Computed properties of Ru2GeO (R3m)

This crystal was derived from Ti2CO (R3m) by replacing C by Ge, then replacing Ti by Ru.

Method
r2SCAN: meta-GGA DFT (our DFT code), gave the structure
HSE06: hybrid DFT (our DFT code), relaxed for itself
RPA@r2SCAN: random-phase approximation (VASP), at the r2SCAN geometry

Computing times, on virtual CPUs of a shared AMD EPYC server
Method | k-points | One run
r2SCAN (our DFT code) | 16×16×16 | 2.4 min on 1 CPU
r2SCAN (VASP) | 16×16×16 | not given
r2SCAN-L (VASP) | 16×16×16 | not given
r2SCAN+rVV10 (our DFT code) | 16×16×16 | 84 s on 1 CPU
HSE06 (our DFT code) | 13×13×13 | 42 s on 12 CPUs
RPA@r2SCAN (VASP) | n/a | not given
PBEsol+DMFT (w2dynamics) | 16×16×16 | not given
One run is the wall time to compute the 4-atom cell from scratch, at fixed geometry with those k-points, plus any analysis of its bands, orbitals and charges, which differs between methods. The RPA's time for a cell covers about twenty starts of its program, on the primitive cell and several k-meshes, which count as one run. DMFT's k-points and times are for primitive cells, which can have fewer atoms, and one run covers its bands and all the iterations of its loop.

A machine-learned potential finds that this structure, once disturbed, distorts and gains at least 90 meV per atom. The RPA's numerical error is about 5 meV per atom in a crystal with a clear gap and 15 in one without, or at times three times that, so it doesn't resolve smaller differences. HSE06 tends to make a metal's bands too wide and its moments too large, so a GGA is often nearer to measurement. The density of states is a broadened average over interpolated bands, and can be 20% or more from the value at the Fermi level itself.

Structure
{"space_group": "R3m (No. 160, hexagonal axes)", "abc_angstrom": [2.866, 2.866, 22.3], "angles": [90, 90, 120], "sites": [["Ge", "3a", 0, 0, 0.5895], ["O", "3a", 0, 0, 0.7794], ["Ru", "3a", 0, 0, 0.0032], ["Ru", "3a", 0, 0, 0.1626]]}

Properties
Property | Method and value
Formation energy (eV/atom) | r2SCAN gives −0.170, HSE06 gives −0.191, RPA@r2SCAN gives −0.112
Volume per atom (Å³) | r2SCAN gives 13.22, HSE06 gives 13.08
Density of states at E_F (states/eV per atom) | r2SCAN gives 0.75, HSE06 gives 0.44
Highest phonon at Γ (cm⁻¹) | r2SCAN gives 589, HSE06 gives 632

It has no band gap in r2SCAN, and the states at the Fermi level are mainly Ru d. It has none in HSE06 either. The machine-learned potential MACE-MPA-0 disagrees on the highest TO phonon at Γ, giving 276 cm⁻¹. Dynamical mean-field theory (PBEsol+DMFT in w2dynamics; U = 4.8 eV and J = 0.62 eV on Ru d; a static U of 8 eV on O p) describes the paramagnet at 600 K. Such results depend on U and J, and some true Mott insulators stay metals. The paramagnet is a Fermi liquid. It has a mass enhancement of 1.3 and no large unscreened d moment.

Stability
At 0 K, r2SCAN finds no imaginary vibration at the zone centre, though PBEsol in our DFT code finds it unstable against strain.